Relaxed structures: LuBiAl2O6

In LuBiAl2O6, one Bi atom in 4 was replaced by Sc, Ge or Sn. All runs used one cell of 40 atoms, in which the atoms and the lattice relaxed.

LuBiAl2O6 (R3), relaxed in r2SCAN (VASP):
{"group": "R3", "cell": {"a": 5.292, "c": 12.996}, "sites": [["Al", "3a", 0, 0, 0.1484], ["Al", "3a", 0, 0, 0.649], ["Bi", "3a", 0, 0, 0.3835], ["Lu", "3a", 0, 0, 0.8801], ["O", "9b", 0.008, 0.4242, 0.9065], ["O", "9b", 0.0083, 0.5616, 0.4065]]}

Sc substituting for Bi in LuBiAl2O6 (R3), 1 in 4, relaxed in r2SCAN (VASP):
{"group": "R3", "cell": {"a": 10.523, "c": 12.968}, "sites": [["Al", "3a", 0, 0, 0.3505], ["Al", "3a", 0, 0, 0.8522], ["Al", "9b", 0.0048, 0.5023, 0.351], ["Al", "9b", 0.1679, 0.3379, 0.1848], ["Bi", "9b", 0.1642, 0.8296, 0.9485], ["Lu", "3a", 0, 0, 0.1182], ["Lu", "9b", 0.0027, 0.5036, 0.1201], ["O", "9b", 0.0019, 0.2949, 0.0947], ["O", "9b", 0.0033, 0.7213, 0.5933], ["O", "9b", 0.0035, 0.7903, 0.0934], ["O", "9b", 0.0042, 0.2032, 0.5938], ["O", "9b", 0.0371, 0.8787, 0.7587], ["O", "9b", 0.0532, 0.1646, 0.259], ["O", "9b", 0.1712, 0.1245, 0.4245], ["O", "9b", 0.1734, 0.0569, 0.9272], ["Sc", "3a", 0, 0, 0.6321]]}

Sc substituting for Bi in LuBiAl2O6 (R3), 1 in 4, relaxed in PBE (VASP):
{"group": "R3", "cell": {"a": 10.62, "c": 13.168}, "sites": [["Al", "3a", 0, 0, 0.3509], ["Al", "3a", 0, 0, 0.8524], ["Al", "9b", 0.0049, 0.5022, 0.3511], ["Al", "9b", 0.1682, 0.3383, 0.1849], ["Bi", "9b", 0.1643, 0.8296, 0.9499], ["Lu", "3a", 0, 0, 0.1214], ["Lu", "9b", 0.002, 0.5031, 0.1223], ["O", "9b", 0.0019, 0.2965, 0.0943], ["O", "9b", 0.0033, 0.7918, 0.0928], ["O", "9b", 0.004, 0.7206, 0.5924], ["O", "9b", 0.0044, 0.2013, 0.5932], ["O", "9b", 0.0357, 0.8777, 0.758], ["O", "9b", 0.0521, 0.1642, 0.2582], ["O", "9b", 0.1715, 0.1264, 0.4238], ["O", "9b", 0.1741, 0.0562, 0.9261], ["Sc", "3a", 0, 0, 0.6341]]}

Ge substituting for Bi in LuBiAl2O6 (R3), 1 in 4, spin-polarized, relaxed in r2SCAN (VASP):
{"group": "R3", "cell": {"a": 10.534, "c": 13.018}, "sites": [["Al", "3a", 0, 0, 0.3525], ["Al", "3a", 0, 0, 0.8552], ["Al", "9b", 0.0031, 0.5018, 0.3492], ["Al", "9b", 0.1686, 0.8307, 0.1855], ["Bi", "9b", 0.166, 0.8298, 0.9498], ["Ge", "3a", 0, 0, 0.6485], ["Lu", "3a", 0, 0, 0.1221], ["Lu", "9b", 0.0074, 0.5031, 0.1206], ["O", "9b", 0.0004, 0.2914, 0.0954], ["O", "9b", 0.0028, 0.2099, 0.5951], ["O", "9b", 0.0032, 0.7906, 0.0921], ["O", "9b", 0.0062, 0.7206, 0.5907], ["O", "9b", 0.0321, 0.8784, 0.7538], ["O", "9b", 0.0563, 0.1646, 0.2602], ["O", "9b", 0.1729, 0.0563, 0.9248], ["O", "9b", 0.1739, 0.1232, 0.4234]]}

Ge substituting for Bi in LuBiAl2O6 (R3), 1 in 4, spin-polarized, relaxed in PBE (VASP):
{"group": "R3", "cell": {"a": 10.635, "c": 13.213}, "sites": [["Al", "3a", 0, 0, 0.3524], ["Al", "3a", 0, 0, 0.855], ["Al", "9b", 0.0032, 0.5019, 0.3497], ["Al", "9b", 0.1684, 0.8305, 0.1855], ["Bi", "9b", 0.1661, 0.83, 0.9509], ["Ge", "3a", 0, 0, 0.6472], ["Lu", "3a", 0, 0, 0.1235], ["Lu", "9b", 0.0062, 0.5026, 0.1228], ["O", "9b", 0.0008, 0.2934, 0.0946], ["O", "9b", 0.003, 0.7921, 0.0919], ["O", "9b", 0.0035, 0.2091, 0.5939], ["O", "9b", 0.0063, 0.7201, 0.5904], ["O", "9b", 0.0319, 0.877, 0.7545], ["O", "9b", 0.0546, 0.1641, 0.259], ["O", "9b", 0.1734, 0.0556, 0.9243], ["O", "9b", 0.1736, 0.1254, 0.4231]]}

Sn substituting for Bi in LuBiAl2O6 (R3), 1 in 4, spin-polarized, relaxed in r2SCAN (VASP):
{"group": "R3", "cell": {"a": 10.561, "c": 13.011}, "sites": [["Al", "3a", 0, 0, 0.3517], ["Al", "3a", 0, 0, 0.8531], ["Al", "9b", 0.0013, 0.5009, 0.351], ["Al", "9b", 0.1674, 0.832, 0.1846], ["Bi", "9b", 0.1659, 0.8308, 0.9492], ["Lu", "3a", 0, 0, 0.1205], ["Lu", "9b", 0.0037, 0.5022, 0.1205], ["O", "9b", 0.0021, 0.2924, 0.0948], ["O", "9b", 0.003, 0.214, 0.5947], ["O", "9b", 0.0038, 0.7917, 0.093], ["O", "9b", 0.0051, 0.7219, 0.5921], ["O", "9b", 0.037, 0.8773, 0.7584], ["O", "9b", 0.0541, 0.1637, 0.2597], ["O", "9b", 0.1723, 0.0564, 0.9264], ["O", "9b", 0.1732, 0.125, 0.424], ["Sn", "3a", 0, 0, 0.6292]]}

Sn substituting for Bi in LuBiAl2O6 (R3), 1 in 4, spin-polarized, relaxed in PBE (VASP):
{"group": "R3", "cell": {"a": 10.663, "c": 13.203}, "sites": [["Al", "3a", 0, 0, 0.352], ["Al", "3a", 0, 0, 0.8531], ["Al", "9b", 0.0012, 0.501, 0.3514], ["Al", "9b", 0.1672, 0.8318, 0.1845], ["Bi", "9b", 0.1659, 0.8309, 0.9503], ["Lu", "3a", 0, 0, 0.1229], ["Lu", "9b", 0.0023, 0.5016, 0.1227], ["O", "9b", 0.0025, 0.2944, 0.094], ["O", "9b", 0.0037, 0.7932, 0.0928], ["O", "9b", 0.0038, 0.2132, 0.5933], ["O", "9b", 0.0052, 0.7212, 0.5917], ["O", "9b", 0.0368, 0.8763, 0.7587], ["O", "9b", 0.0525, 0.1632, 0.2588], ["O", "9b", 0.1728, 0.1271, 0.4238], ["O", "9b", 0.1729, 0.0558, 0.9257], ["Sn", "3a", 0, 0, 0.6288]]}
